CaYbMg4Bi4 (C2/m)

This crystal was built from SrYbMg4Bi4 (C2/m; itself made from YbMg2Bi2 by substitution) by replacing Sr by Ca.

Method
The geometry is from PBEsol (VASP, 500 eV cutoff) under symmetry constraints. Values from the machine-learned potential SevenNet-0 follow a separate relaxation.

Computing times, on virtual CPUs of a shared server
Method | k-points | One run
PBEsol (VASP) | 7×7×4 | 2.2 min on 16 CPUs
SevenNet-0 | n/a | under 1 s on 1 CPU
One run is the wall time to compute the 10-atom cell from scratch, at fixed geometry with those k-points, plus any analysis of its bands, orbitals and charges, which differs between methods.

Spin-orbit coupling is left out of the properties listed below, though the crystal holds Bi. PBEsol: The 4f electrons are frozen in the core as in Yb2+, so there are no 4f levels or moments; without U the 4f levels lie too near the Fermi level. PBEsol (VASP): With the Yb_2 pseudopotential, volumes can be far from those in all-electron runs with the same functional: YbO's is 5% smaller and YbF2's over 10% smaller, while YbS's is 4% larger.

Properties
Band gap (eV): PBEsol gives 0.49
Formation energy (eV/atom): PBEsol gives −0.584, SevenNet-0 gives −0.531
Volume per atom (Å³): PBEsol gives 29.09, SevenNet-0 gives 30.81
Bulk modulus (GPa): SevenNet-0 gives 28
Harmonic-mean electron mass (m_e): PBEsol gives 0.038
Harmonic-mean hole mass (m_e): PBEsol gives 0.10

In PBEsol the gap is direct; the valence edge is mainly Bi p.

Stability
At 0 K, SevenNet-0 finds no imaginary vibration in a supercell of 20 atoms.

Structure
The crystal is monoclinic (C2/m). Its primitive cell in extended XYZ format, in Å:
10
Lattice="8.5827 -2.3589 -0.0152 8.5827 2.3589 -0.0152 -3.8731 0 7.1912" pbc="T T T"
Mg 11.691 0 0.111
Mg 1.602 0 7.05
Mg 1.178 0 3.727
Mg 12.114 0 3.433
Ca 0 0 0
Yb 6.646 0 3.58
Bi 14.311 0 1.542
Bi -1.019 0 5.618
Bi 3.799 0 5.122
Bi 9.494 0 2.039